Trigonal Ni3SO6 from first principles

The starting structure is that of Ni3TeO6 (R3), with Te replaced by S.

Structure relaxed by PBE in our DFT code. Also run on that structure: the hybrid HSE06 (our DFT code) and rev-vdW-DF2+U (VASP; U = 5.3 eV on Ni d).

Computing times, on virtual CPUs of a shared Intel Xeon (Granite Rapids) server
Method | k-points | One run
PBE (our DFT code) | 6×6×6 | 94 s on 2 CPUs
rev-vdW-DF2+U (VASP) | 6×6×6 | not given
r2SCAN+rVV10 (our DFT code) | 6×6×6 | 2.1 min on 2 CPUs
HSE06 (our DFT code) | 3×3×3 | 4.2 min on 1 CPU
One run is the wall time to compute the 10-atom cell from scratch, at fixed geometry with those k-points, plus any analysis of its bands, orbitals and charges, which differs between methods.

The formation energy's elemental references include the S8 molecule. Bulk Ni3SO6 was computed with parallel spins. At its relaxed geometry under PBE, the lower of two antiparallel starts ends about 60 meV per magnetic atom lower, so the moment, gap and stability given are not the ground state's.

The crystal is trigonal (R3). Its primitive cell in JSON:
{"lattice_angstrom": [[2.4755, -1.4292, -4.4827], [-2.4755, -1.4292, -4.4827], [0.0, 2.8584, -4.4827]], "species": ["O", "O", "O", "O", "O", "O", "S", "Ni", "Ni", "Ni"], "fractional": [[0.9559, 0.5281, 0.2052], [0.2052, 0.9559, 0.5281], [0.5281, 0.2052, 0.9559], [0.6595, 0.0982, 0.3843], [0.0982, 0.3843, 0.6595], [0.3843, 0.6595, 0.0982], [0.2903, 0.2903, 0.2903], [0.9848, 0.9848, 0.9848], [0.7689, 0.7689, 0.7689], [0.4931, 0.4931, 0.4931]]}

Band gap (eV): PBE gives 0.47, HSE06 gives 3.02, rev-vdW-DF2+U gives 1.70
Formation energy (eV/atom): PBE gives −0.627
Spin moment per atom (μB): PBE gives 0.60, HSE06 gives 0.60, rev-vdW-DF2+U gives 0.60
Volume per atom (Å³): PBE gives 9.52

In PBE the valence edge is mainly O p and Ni d; the conduction edge is mainly Ni d.

At 0 K, the machine-learned potential MACE-MPA-0 finds no imaginary vibration in a supercell of 80 atoms.